Crystal record: Y2Fe2AlSb (Amm2)

This crystal was derived from Y2Mn2AlSb (Pmn21; itself made from MnCoGe by substitution) by replacing Mn by Fe.

The DFT code relaxed the cell in PBEsol, with the DFT code's soft PAW datasets, plane waves to 420 eV, Gaussian smearing of 0.1 eV. A copy was also relaxed with the machine-learned potential SevenNet-l3i5 and r2SCAN.

Computing times, on virtual CPUs of a shared Intel Xeon (Granite Rapids) server
Method | k-points | One run
PBEsol | 6×10×10 | 2.1 min on 4 CPUs
r2SCAN | 6×10×10 | 90 s on 6 CPUs
SevenNet-l3i5 | n/a | under 1 s on 1 CPU
One run is the wall time to compute the 6-atom cell from scratch, at fixed geometry with those k-points, plus any analysis of its bands, orbitals and charges, which differs between methods.

Bulk Y2Fe2AlSb was computed with parallel spins. At its relaxed geometry under PBEsol, the lower of two antiparallel starts ends about 20 meV per magnetic atom higher, and no other order was tried.

The crystal is orthorhombic (Amm2). Its primitive cell in JSON:
{"lattice_angstrom": [[0.0, -5.5623, 0.0], [1.9568, 0.0, 5.3138], [-1.9568, 0.0, 5.3138]], "species": ["Al", "Fe", "Fe", "Y", "Y", "Sb"], "fractional": [[0.5, 0.3329, 0.3329], [0.7159, 0.7507, 0.7507], [0.2841, 0.7507, 0.7507], [0.0, 0.4472, 0.4472], [0.5, 0.0506, 0.0506], [0.0, 0.1678, 0.1678]]}

At 0 K, SevenNet-l3i5 finds no imaginary vibration in a supercell of 48 atoms.

Property | Method and value
Formation energy (eV/atom) | PBEsol gives −0.342, SevenNet-l3i5 gives −0.384
Spin moment per atom (μB) | PBEsol gives 0.41, r2SCAN gives 0.67
Volume per atom (Å³) | PBEsol gives 19.28, SevenNet-l3i5 gives 20.45
Bulk modulus (GPa) | SevenNet-l3i5 gives 89

It has no band gap in PBEsol, and the states at the Fermi level are mainly Fe d and Y d.